Relaxed structures: Cr3N2

In Cr3N2, every Cr atom was replaced by Fe or Ni. Each began in the structure of Cr3N2, and the atoms and the lattice relaxed within its symmetry.

Cr3N2 (R-3c), relaxed in PBEsol (our DFT code):
{"group": "R-3c", "cell": {"a": 4.654, "c": 14.105}, "sites": [["Cr", "18e", 0, 0.3242, 0.25], ["N", "12c", 0, 0, 0.1593]]}

Cr3N2 (R-3c), relaxed in MS-PBEl (VASP):
{"group": "R-3c", "cell": {"a": 4.662, "c": 14.42}, "sites": [["Cr", "18e", 0, 0.3282, 0.25], ["N", "12c", 0, 0, 0.1606]]}

Cr3N2 (R-3c), relaxed in HSE06 (our DFT code):
{"group": "R-3c", "cell": {"a": 4.588, "c": 14.345}, "sites": [["Cr", "18e", 0, 0.3281, 0.25], ["N", "12c", 0, 0, 0.161]]}

Fe3N2 (R-3c), relaxed in r2SCAN (our DFT code):
{"group": "R-3c", "cell": {"a": 4.747, "c": 13.058}, "sites": [["Fe", "18e", 0, 0.3181, 0.75], ["N", "12c", 0, 0, 0.1523]]}

Fe3N2 (R-3c), relaxed in MS-PBEl (VASP):
{"group": "R-3c", "cell": {"a": 4.845, "c": 12.732}, "sites": [["Fe", "18e", 0, 0.3144, 0.25], ["N", "12c", 0, 0, 0.1493]]}

Fe3N2 (R-3c), relaxed in HSE06 (our DFT code):
{"group": "R-3c", "cell": {"a": 4.78, "c": 12.659}, "sites": [["Fe", "18e", 0, 0.3144, 0.75], ["N", "12c", 0, 0, 0.1494]]}

Ni3N2 (R-3c), unstable to distortion according to a learned potential, relaxed in PBEsol (our DFT code):
{"group": "R-3c", "cell": {"a": 5.05, "c": 12.317}, "sites": [["N", "12c", 0, 0, 0.1367], ["Ni", "18e", 0, 0.282, 0.75]]}

Ni3N2 (R-3c), unstable to distortion according to a learned potential, relaxed in MS-PBEl (VASP):
{"group": "R-3c", "cell": {"a": 5.059, "c": 12.68}, "sites": [["N", "12c", 0, 0, 0.1393], ["Ni", "18e", 0, 0.2818, 0.25]]}

Ni3N2 (R-3c), unstable to distortion according to a learned potential, relaxed in HSE06 (our DFT code) (doubtful: it relaxed to a cell whose proportions differ from the given one's by over 8%):
{"group": "R-3c", "cell": {"a": 4.897, "c": 13.55}, "sites": [["N", "12c", 0, 0, 0.1553], ["Ni", "18e", 0, 0.293, 0.25]]}

Ni3N2 (R-3c), held on the lattice of Cr3N2, relaxed in PBEsol (our DFT code):
{"group": "R-3c", "cell": {"a": 4.654, "c": 14.105}, "sites": [["N", "12c", 0, 0, 0.1587], ["Ni", "18e", 0, 0.3294, 0.25]]}

Ni3N2 (R-3c), held on the lattice of Cr3N2, relaxed in r2SCAN (our DFT code):
{"group": "R-3c", "cell": {"a": 4.662, "c": 14.265}, "sites": [["N", "12c", 0, 0, 0.1573], ["Ni", "18e", 0, 0.3172, 0.25]]}

Ni3N2 (R-3c), held on the lattice of Cr3N2, relaxed in MS-PBEl (VASP):
{"group": "R-3c", "cell": {"a": 4.662, "c": 14.419}, "sites": [["N", "12c", 0, 0, 0.1598], ["Ni", "18e", 0, 0.3201, 0.25]]}

Ni3N2 (R-3c), held on the lattice of Cr3N2, relaxed in HSE06 (our DFT code):
{"group": "R-3c", "cell": {"a": 4.588, "c": 14.345}, "sites": [["N", "12c", 0, 0, 0.1606], ["Ni", "18e", 0, 0.3084, 0.25]]}
